Relaxed structures: Ag2HgSiSe2Te2

In Ag2HgSiSe2Te2, one Hg atom in 4 was replaced by Al, Zn or Au. All runs used one cell of 32 atoms, in which the atoms and the lattice relaxed.

Al substituting for Hg in Ag2HgSiSe2Te2 (C2), 1 in 4, spin-polarized, relaxed in r2SCAN:
32
Lattice="2.6197 6.0844 -5.4371 -2.6197 6.0844 5.4371 13.6313 0 0.1314" pbc="T T T"
Ag 5.321 6.137 -3.904
Se 9.894 4.614 -3.423
Se 3.18 7.606 -3.388
Si 8.037 3.313 -2.681
Si 1.379 6.381 -2.681
Se 6.235 4.539 -2.022
Se 13.184 7.586 -1.89
Ag 4.163 2.929 -1.505
Ag 11.026 6.103 -1.533
Ag 4.165 9.173 -1.523
Te 2.16 10.995 -0.897
Te 2.24 4.86 -0.814
Te 9.023 7.897 -0.759
Te 8.777 1.699 -0.745
Hg 0 3.364 0
Hg 0 9.455 0
Al 6.816 0.019 0.066
Hg 6.816 6.308 0.066
Te 4.855 1.699 0.876
Te 11.391 4.86 0.946
Te 4.608 7.897 0.891
Te 11.471 10.995 1.028
Ag 9.469 2.929 1.636
Ag 2.606 6.103 1.664
Ag 9.466 9.173 1.654
Se 0.447 7.586 2.021
Se 7.396 4.539 2.153
Si 5.595 3.313 2.812
Si 12.253 6.381 2.812
Se 10.451 7.606 3.519
Se 3.737 4.614 3.554
Ag 8.31 6.137 4.036

Al substituting for Hg in Ag2HgSiSe2Te2 (C2), 1 in 4, spin-polarized, relaxed in PBEsol:
32
Lattice="2.6156 6.0631 -5.4289 -2.6156 6.0631 5.4289 13.3455 0 0.0039" pbc="T T T"
Ag 5.253 6.114 -3.934
Se 9.763 4.596 -3.475
Se 3.187 7.594 -3.382
Si 7.902 3.303 -2.733
Si 1.374 6.357 -2.68
Se 6.088 4.534 -2.07
Se 12.882 7.572 -2.023
Ag 10.789 6.092 -1.613
Ag 4.076 2.954 -1.513
Ag 4.083 9.149 -1.527
Te 2.132 10.945 -0.882
Te 8.63 1.698 -0.81
Te 2.205 4.84 -0.801
Te 8.846 7.858 -0.825
Al 6.673 0.021 0.002
Hg 0 3.3 0
Hg 6.673 6.255 0.002
Hg 0 9.371 0
Te 4.715 1.698 0.814
Te 11.141 4.84 0.804
Te 4.499 7.858 0.829
Te 11.214 10.945 0.886
Ag 9.269 2.954 1.517
Ag 9.263 9.149 1.531
Ag 2.556 6.092 1.617
Se 0.464 7.572 2.027
Se 7.257 4.534 2.074
Si 5.443 3.303 2.737
Si 11.972 6.357 2.684
Se 10.159 7.594 3.386
Se 3.582 4.596 3.478
Ag 8.093 6.114 3.938

Al substituting for Hg in Ag2HgSiSe2Te2 (C2), 1 in 4, spin-polarized, relaxed in HSE06:
32
Lattice="2.6229 6.0644 -5.4285 -2.6229 6.0644 5.4285 13.7626 0 0.1864" pbc="T T T"
Ag 5.364 6.148 -3.894
Se 9.969 4.602 -3.373
Se 3.185 7.58 -3.339
Si 1.373 6.343 -2.681
Si 8.127 3.287 -2.643
Se 6.312 4.521 -2.013
Se 13.302 7.562 -1.88
Ag 4.179 2.984 -1.454
Ag 11.107 6.122 -1.474
Ag 4.18 9.19 -1.469
Te 2.122 10.952 -0.868
Te 2.193 4.846 -0.795
Te 8.836 1.694 -0.704
Te 9.053 7.859 -0.722
Hg 0 3.258 0
Hg 0 9.329 0
Al 6.881 0.005 0.093
Hg 6.881 6.226 0.093
Te 4.927 1.694 0.891
Te 4.71 7.859 0.908
Te 11.569 4.846 0.981
Te 11.64 10.952 1.055
Ag 9.583 2.984 1.641
Ag 2.655 6.122 1.66
Ag 9.582 9.19 1.655
Se 0.46 7.562 2.066
Se 7.451 4.521 2.199
Si 5.636 3.287 2.83
Si 12.39 6.343 2.868
Se 10.578 7.58 3.525
Se 3.793 4.602 3.56
Ag 8.398 6.148 4.081

Zn substituting for Hg in Ag2HgSiSe2Te2 (C2), 1 in 4, relaxed in r2SCAN:
32
Lattice="2.5938 6.031 -5.3992 -2.5938 6.031 5.3992 13.6746 0 0.2161" pbc="T T T"
Ag 5.293 6.063 -3.821
Se 3.136 7.54 -3.392
Se 9.899 4.532 -3.327
Si 1.326 6.34 -2.685
Si 8.077 3.298 -2.6
Se 6.264 4.509 -1.935
Se 13.172 7.524 -1.788
Ag 4.183 2.892 -1.463
Ag 4.21 9.033 -1.526
Ag 11.036 5.98 -1.448
Te 2.201 10.883 -0.875
Te 2.238 4.83 -0.842
Te 8.849 1.719 -0.729
Te 9.055 7.834 -0.722
Hg 0 3.388 0
Hg 0 9.406 0
Zn 6.837 0.098 0.108
Hg 6.837 6.322 0.108
Te 4.826 1.719 0.946
Te 4.619 7.834 0.939
Te 11.437 4.83 1.058
Te 11.474 10.883 1.091
Ag 9.491 2.892 1.679
Ag 2.639 5.98 1.664
Ag 9.465 9.033 1.742
Se 0.503 7.524 2.004
Se 7.41 4.509 2.151
Si 5.598 3.298 2.817
Si 12.348 6.34 2.901
Se 3.776 4.532 3.544
Se 10.539 7.54 3.608
Ag 8.381 6.063 4.038

Zn substituting for Hg in Ag2HgSiSe2Te2 (C2), 1 in 4, relaxed in PBEsol:
32
Lattice="2.5891 6.0029 -5.3852 -2.5891 6.0029 5.3852 13.4157 0 0.1031" pbc="T T T"
Ag 5.234 6.036 -3.854
Se 9.782 4.528 -3.388
Se 3.152 7.521 -3.376
Si 7.954 3.29 -2.652
Si 1.328 6.31 -2.679
Se 6.125 4.501 -1.983
Se 12.894 7.494 -1.904
Ag 4.108 2.907 -1.471
Ag 10.82 5.958 -1.512
Ag 4.127 9.011 -1.516
Te 2.165 10.821 -0.861
Te 8.707 1.709 -0.78
Te 2.21 4.797 -0.828
Te 8.899 7.786 -0.777
Hg 0 3.315 0
Hg 0 9.295 0
Zn 6.708 0.105 0.052
Hg 6.708 6.255 0.052
Te 4.708 1.709 0.884
Te 11.206 4.797 0.932
Te 4.516 7.786 0.88
Te 11.251 10.821 0.964
Ag 9.307 2.907 1.574
Ag 2.596 5.958 1.615
Ag 9.288 9.011 1.619
Se 0.522 7.494 2.007
Se 7.29 4.501 2.086
Si 5.462 3.29 2.755
Si 12.088 6.31 2.782
Se 3.634 4.528 3.492
Se 10.264 7.521 3.479
Ag 8.182 6.036 3.958

Zn substituting for Hg in Ag2HgSiSe2Te2 (C2), 1 in 4, relaxed in HSE06:
32
Lattice="2.6016 6.0248 -5.3994 -2.6016 6.0248 5.3994 13.8024 0 0.2579" pbc="T T T"
Ag 5.351 6.113 -3.837
Se 9.975 4.53 -3.268
Se 3.148 7.524 -3.325
Si 1.327 6.298 -2.687
Si 8.16 3.269 -2.586
Se 6.341 4.498 -1.965
Se 13.291 7.509 -1.816
Ag 4.21 9.109 -1.473
Ag 4.192 2.992 -1.418
Ag 11.099 6.046 -1.388
Te 2.173 4.821 -0.808
Te 2.139 10.861 -0.837
Te 8.901 1.732 -0.689
Te 9.066 7.819 -0.676
Hg 0 3.233 0
Hg 0 9.245 0
Zn 6.901 0.056 0.129
Hg 6.901 6.201 0.129
Te 4.902 1.732 0.947
Te 4.736 7.819 0.934
Te 11.63 4.821 1.065
Te 11.663 10.861 1.095
Ag 2.704 6.046 1.646
Ag 9.61 2.992 1.675
Ag 9.593 9.109 1.731
Se 0.511 7.509 2.074
Se 7.461 4.498 2.222
Si 5.642 3.269 2.844
Si 12.476 6.298 2.945
Se 3.827 4.53 3.526
Se 10.654 7.524 3.583
Ag 8.451 6.113 4.095

Au substituting for Hg in Ag2HgSiSe2Te2 (C2), 1 in 4, relaxed in r2SCAN:
32
Lattice="2.6308 6.0583 -5.4529 -2.6308 6.0583 5.4529 13.5698 0 0.075" pbc="T T T"
Ag 5.276 6.019 -3.882
Se 9.852 4.566 -3.467
Se 3.139 7.533 -3.425
Si 8.118 3.32 -2.69
Si 1.314 6.346 -2.726
Se 6.288 4.52 -1.993
Se 13.06 7.533 -1.956
Ag 10.938 5.963 -1.568
Ag 4.272 9.053 -1.6
Ag 4.198 2.967 -1.538
Te 2.213 4.839 -0.866
Te 2.219 10.875 -0.897
Te 8.927 1.777 -0.832
Te 9.005 7.876 -0.839
Au 6.785 0.455 0.038
Hg 0 3.348 0
Hg 6.785 6.406 0.038
Hg 0 9.422 0
Te 4.643 1.777 0.907
Te 11.357 4.839 0.941
Te 4.565 7.876 0.914
Te 11.351 10.875 0.972
Ag 9.372 2.967 1.613
Ag 2.632 5.963 1.643
Ag 9.298 9.053 1.675
Se 0.51 7.533 2.031
Se 7.282 4.52 2.068
Si -1.314 6.346 2.726
Si 5.452 3.32 2.765
Se 3.717 4.566 3.542
Se 10.431 7.533 3.5
Ag 8.294 6.019 3.957

Au substituting for Hg in Ag2HgSiSe2Te2 (C2), 1 in 4, relaxed in PBEsol:
32
Lattice="2.6162 6.0202 -5.4178 -2.6162 6.0202 5.4178 13.3571 0 0.0083" pbc="T T T"
Ag 5.239 6.028 -3.895
Se 9.766 4.54 -3.477
Se 3.15 7.508 -3.4
Si 8.003 3.303 -2.7
Si 1.31 6.313 -2.707
Se 6.159 4.516 -2.025
Se 12.823 7.502 -2.011
Ag 10.765 5.944 -1.588
Ag 4.167 9.007 -1.564
Ag 4.123 2.976 -1.537
Te 8.871 7.812 -0.864
Te 2.189 10.81 -0.869
Te 8.756 1.754 -0.828
Te 2.188 4.802 -0.847
Au 6.679 0.29 0.004
Hg 0 3.287 0
Hg 6.679 6.314 0.004
Hg 0 9.314 0
Te 4.601 1.754 0.836
Te 11.169 4.802 0.856
Te 4.486 7.812 0.872
Te 11.169 10.81 0.878
Ag 9.234 2.976 1.546
Ag 2.592 5.944 1.597
Ag 9.19 9.007 1.573
Se 7.198 4.516 2.033
Se 0.534 7.502 2.019
Si 5.354 3.303 2.708
Si 12.048 6.313 2.716
Se 10.207 7.508 3.408
Se 3.591 4.54 3.486
Ag 8.118 6.028 3.903

Au substituting for Hg in Ag2HgSiSe2Te2 (C2), 1 in 4, relaxed in HSE06:
32
Lattice="2.6275 6.0632 -5.4564 -2.6275 6.0632 5.4564 13.6698 0 0.1314" pbc="T T T"
Ag 5.349 6.138 -3.9
Se 9.9 4.541 -3.352
Se 3.15 7.551 -3.37
Si 8.127 3.297 -2.67
Si 1.323 6.329 -2.724
Se 6.304 4.525 -2.024
Se 13.169 7.556 -1.958
Ag 4.172 3.023 -1.455
Ag 11.001 6.061 -1.496
Ag 4.226 9.147 -1.533
Te 2.158 10.914 -0.858
Te 8.848 1.774 -0.793
Te 2.155 4.846 -0.833
Te 9.003 7.876 -0.776
Hg 0 3.232 0
Hg 0 9.321 0
Au 6.835 0.165 0.066
Hg 6.835 6.284 0.066
Te 4.822 1.774 0.924
Te 4.666 7.876 0.908
Te 11.515 4.846 0.964
Te 11.512 10.914 0.99
Ag 9.497 3.023 1.587
Ag 2.669 6.061 1.628
Ag 9.443 9.147 1.664
Se 0.501 7.556 2.089
Se 7.366 4.525 2.156
Si 5.542 3.297 2.801
Si 12.347 6.329 2.855
Se 3.77 4.541 3.483
Se 10.52 7.551 3.501
Ag 8.321 6.138 4.031
